Relaxed structures: PbSn3TeSe3

In PbSn3TeSe3, every Pb atom was replaced by Ge, Cd or Hg. Each began in the structure of PbSn3TeSe3, and the atoms and the lattice relaxed within its symmetry.

PbSn3TeSe3 (Amm2), relaxed in r2SCAN (VASP):
{"group": "Amm2", "cell": {"a": 4.327, "b": 12.314, "c": 8.907}, "sites": [["Pb", "2a", 0, 0, 0.0158], ["Se", "2b", 0.5, 0, 0.2497], ["Se", "4d", 0, 0.2471, 0.4801], ["Sn", "2a", 0, 0, 0.4936], ["Sn", "4e", 0.5, 0.2442, 0.2707], ["Te", "2b", 0.5, 0, 0.7393]]}

GeSn3TeSe3 (Amm2), unstable to distortion according to a learned potential, relaxed in PBEsol (VASP):
{"group": "Amm2", "cell": {"a": 4.191, "b": 11.922, "c": 8.446}, "sites": [["Ge", "2a", 0, 0, 0.0019], ["Se", "2b", 0.5, 0, 0.2502], ["Se", "4d", 0, 0.2443, 0.0055], ["Sn", "2a", 0, 0, 0.483], ["Sn", "4e", 0.5, 0.2435, 0.2414], ["Te", "2b", 0.5, 0, 0.7711]]}

CdSn3TeSe3 (Amm2), unstable to distortion according to a learned potential, relaxed in PBEsol (VASP):
{"group": "Amm2", "cell": {"a": 4.215, "b": 12.027, "c": 8.369}, "sites": [["Cd", "2a", 0, 0, 0.0134], ["Se", "2b", 0.5, 0, 0.2379], ["Se", "4d", 0, 0.2488, 0.0016], ["Sn", "2a", 0, 0, 0.4912], ["Sn", "4e", 0.5, 0.2446, 0.2459], ["Te", "2b", 0.5, 0, 0.7626]]}

HgSn3TeSe3 (Amm2), unstable to distortion according to a learned potential, relaxed in PBEsol (VASP):
{"group": "Amm2", "cell": {"a": 4.179, "b": 12.243, "c": 8.307}, "sites": [["Hg", "2a", 0, 0, 0.0131], ["Se", "2b", 0.5, 0, 0.2459], ["Se", "4d", 0, 0.2409, 0.4962], ["Sn", "2a", 0, 0, 0.4913], ["Sn", "4e", 0.5, 0.2445, 0.2483], ["Te", "2b", 0.5, 0, 0.7608]]}

HgSn3TeSe3 (Amm2), held on the lattice of PbSn3TeSe3, relaxed in r2SCAN (VASP):
{"group": "Amm2", "cell": {"a": 4.326, "b": 12.305, "c": 8.907}, "sites": [["Hg", "2a", 0, 0, 0.0162], ["Se", "2b", 0.5, 0, 0.2469], ["Se", "4d", 0, 0.2423, 0.4755], ["Sn", "2a", 0, 0, 0.4952], ["Sn", "4e", 0.5, 0.2419, 0.2694], ["Te", "2b", 0.5, 0, 0.7518]]}

HgSn3TeSe3 (Amm2), held on the lattice of PbSn3TeSe3, relaxed in PBEsol (VASP):
{"group": "Amm2", "cell": {"a": 4.289, "b": 12.142, "c": 8.649}, "sites": [["Hg", "2a", 0, 0, 0.0125], ["Se", "2b", 0.5, 0, 0.2442], ["Se", "4d", 0, 0.2453, 0.4867], ["Sn", "2a", 0, 0, 0.4917], ["Sn", "4e", 0.5, 0.2432, 0.2616], ["Te", "2b", 0.5, 0, 0.7552]]}
